Relaxed structures: CoNiSi4

In CoNiSi4, one Co atom in 4 was replaced by Mn, Fe or Pt. All runs used one cell of 24 atoms, in which the atoms and the lattice relaxed.

CoNiSi4 (Pmmn), relaxed in PBE (VASP):
{"group": "Pmmn", "origin": 2, "cell": {"a": 3.795, "b": 5.388, "c": 7.624}, "sites": [["Co", "2a", 0.25, 0.25, 0.6272], ["Ni", "2a", 0.25, 0.25, 0.1237], ["Si", "4e", 0.25, 0.002, 0.8718], ["Si", "4e", 0.25, 0.5002, 0.379]]}

CoNiSi4 (Pmmn), relaxed in LAK (VASP):
{"group": "Pmmn", "origin": 2, "cell": {"a": 3.787, "b": 5.367, "c": 7.6}, "sites": [["Co", "2a", 0.25, 0.25, 0.6271], ["Ni", "2a", 0.25, 0.25, 0.1236], ["Si", "4e", 0.25, 0.0021, 0.8716], ["Si", "4e", 0.25, 0.5002, 0.3791]]}

Mn substituting for Co in CoNiSi4 (Pmmn), 1 in 4, relaxed in PBE (VASP):
{"group": "Fmm2", "cell": {"a": 7.609, "b": 10.83, "c": 15.25}, "sites": [["Co", "4a", 0, 0, 0.3133], ["Co", "8b", 0.25, 0.25, 0.1848], ["Mn", "4a", 0, 0, 0.814], ["Ni", "4a", 0, 0, 0.0643], ["Ni", "4a", 0, 0, 0.5596], ["Ni", "8b", 0.25, 0.25, 0.4397], ["Si", "8c", 0, 0.1239, 0.9367], ["Si", "8c", 0, 0.1246, 0.6893], ["Si", "8c", 0, 0.1256, 0.4344], ["Si", "8c", 0, 0.1268, 0.1906], ["Si", "16e", 0.2491, 0.1257, 0.8102], ["Si", "16e", 0.25, 0.1243, 0.0642]]}

Mn substituting for Co in CoNiSi4 (Pmmn), 1 in 4, relaxed in LAK (VASP):
{"group": "Fmm2", "cell": {"a": 7.585, "b": 10.814, "c": 15.204}, "sites": [["Co", "4a", 0, 0, 0.3132], ["Co", "8b", 0.25, 0.25, 0.1849], ["Mn", "4a", 0, 0, 0.814], ["Ni", "4a", 0, 0, 0.0641], ["Ni", "4a", 0, 0, 0.5601], ["Ni", "8b", 0.25, 0.25, 0.4395], ["Si", "8c", 0, 0.1241, 0.9366], ["Si", "8c", 0, 0.1247, 0.6895], ["Si", "8c", 0, 0.1256, 0.4346], ["Si", "8c", 0, 0.1268, 0.1906], ["Si", "16e", 0.2493, 0.1259, 0.8101], ["Si", "16e", 0.2499, 0.1243, 0.0642]]}

Fe substituting for Co in CoNiSi4 (Pmmn), 1 in 4, relaxed in PBE (VASP):
{"group": "Fmm2", "cell": {"a": 7.618, "b": 10.783, "c": 15.2}, "sites": [["Co", "4a", 0, 0, 0.3134], ["Co", "8b", 0.25, 0.25, 0.1856], ["Fe", "4a", 0, 0, 0.8138], ["Ni", "4a", 0, 0, 0.0633], ["Ni", "4a", 0, 0, 0.5605], ["Ni", "8b", 0.25, 0.25, 0.4389], ["Si", "8c", 0, 0.1242, 0.936], ["Si", "8c", 0, 0.1252, 0.6898], ["Si", "8c", 0, 0.1256, 0.4349], ["Si", "8c", 0, 0.1267, 0.1903], ["Si", "16e", 0.2488, 0.1241, 0.8103], ["Si", "16e", 0.25, 0.1245, 0.0641]]}

Fe substituting for Co in CoNiSi4 (Pmmn), 1 in 4, relaxed in LAK (VASP):
{"group": "Fmm2", "cell": {"a": 7.595, "b": 10.757, "c": 15.16}, "sites": [["Co", "4a", 0, 0, 0.3133], ["Co", "8b", 0.25, 0.25, 0.1857], ["Fe", "4a", 0, 0, 0.8138], ["Ni", "4a", 0, 0, 0.0633], ["Ni", "4a", 0, 0, 0.5604], ["Ni", "8b", 0.25, 0.25, 0.439], ["Si", "8c", 0, 0.1242, 0.9359], ["Si", "8c", 0, 0.1252, 0.6899], ["Si", "8c", 0, 0.1256, 0.4348], ["Si", "8c", 0, 0.1268, 0.1903], ["Si", "16e", 0.2488, 0.1241, 0.8103], ["Si", "16e", 0.2499, 0.1245, 0.0643]]}

Pt substituting for Co in CoNiSi4 (Pmmn), 1 in 4, relaxed in PBE (VASP):
{"group": "Fmm2", "cell": {"a": 7.703, "b": 10.846, "c": 15.467}, "sites": [["Co", "4a", 0, 0, 0.3134], ["Co", "8b", 0.25, 0.25, 0.1845], ["Ni", "4a", 0, 0, 0.0653], ["Ni", "4a", 0, 0, 0.5595], ["Ni", "8b", 0.25, 0.25, 0.4392], ["Pt", "4a", 0, 0, 0.8148], ["Si", "8c", 0, 0.1235, 0.4356], ["Si", "8c", 0, 0.1248, 0.1891], ["Si", "8c", 0, 0.1299, 0.945], ["Si", "8c", 0, 0.1306, 0.6821], ["Si", "16e", 0.2369, 0.1312, 0.31], ["Si", "16e", 0.2499, 0.1246, 0.064]]}

Pt substituting for Co in CoNiSi4 (Pmmn), 1 in 4, relaxed in LAK (VASP):
{"group": "Fmm2", "cell": {"a": 7.67, "b": 10.775, "c": 15.4}, "sites": [["Co", "4a", 0, 0, 0.3136], ["Co", "8b", 0.25, 0.25, 0.1845], ["Ni", "4a", 0, 0, 0.0652], ["Ni", "4a", 0, 0, 0.5597], ["Ni", "8b", 0.25, 0.25, 0.4389], ["Pt", "4a", 0, 0, 0.8151], ["Si", "8c", 0, 0.1237, 0.4356], ["Si", "8c", 0, 0.1248, 0.1894], ["Si", "8c", 0, 0.1298, 0.9449], ["Si", "8c", 0, 0.1303, 0.6822], ["Si", "16e", 0.2372, 0.1311, 0.3099], ["Si", "16e", 0.2498, 0.1245, 0.0639]]}
